Relaxed structures: Ru4CoNiAl6

Biaxial strain was applied to Ru4CoNiAl6 in the (001) plane. Positive strain is tensile. Indices refer to the conventional cell of the ordered crystal (Cmmm). The atoms and the rest of the lattice relaxed, so that the only stress is the imposed one.

Ru4CoNiAl6 (Cmmm), -1% biaxial strain in the (001) plane, spin-polarized, relaxed in PBEsol:
{"group": "Cmmm", "cell": {"a": 4.074, "b": 12.231, "c": 6.043}, "sites": [["Al", "4l", 0, 0.5, 0.2471], ["Al", "8n", 0, 0.1661, 0.2487], ["Co", "2a", 0, 0, 0], ["Ni", "2d", 0, 0, 0.5], ["Ru", "4i", 0, 0.3376, 0], ["Ru", "4j", 0, 0.3383, 0.5]]}

Ru4CoNiAl6 (Cmmm), +1% biaxial strain in the (001) plane, spin-polarized, relaxed in PBEsol:
{"group": "Cmmm", "cell": {"a": 4.156, "b": 12.478, "c": 5.932}, "sites": [["Al", "4l", 0, 0.5, 0.2467], ["Al", "8n", 0, 0.1661, 0.248], ["Co", "2a", 0, 0, 0], ["Ni", "2d", 0, 0, 0.5], ["Ru", "4i", 0, 0.3372, 0], ["Ru", "4j", 0, 0.3374, 0.5]]}

Ru4CoNiAl6 (Cmmm), +2% biaxial strain in the (001) plane, spin-polarized, relaxed in PBEsol:
{"group": "Cmmm", "cell": {"a": 4.198, "b": 12.602, "c": 5.88}, "sites": [["Al", "4l", 0, 0.5, 0.2464], ["Al", "8n", 0, 0.166, 0.2476], ["Co", "2a", 0, 0, 0], ["Ni", "2d", 0, 0, 0.5], ["Ru", "4i", 0, 0.3369, 0], ["Ru", "4j", 0, 0.337, 0.5]]}

Ru4CoNiAl6 (Cmmm), +2% biaxial strain in the (001) plane, other dimensions held, spin-polarized, relaxed in PBEsol:
{"group": "Cmmm", "cell": {"a": 4.198, "b": 12.602, "c": 5.987}, "sites": [["Al", "4l", 0, 0.5, 0.2467], ["Al", "8n", 0, 0.1667, 0.2479], ["Co", "2a", 0, 0, 0], ["Ni", "2d", 0, 0, 0.5], ["Ru", "4i", 0, 0.3375, 0], ["Ru", "4j", 0, 0.3376, 0.5]]}
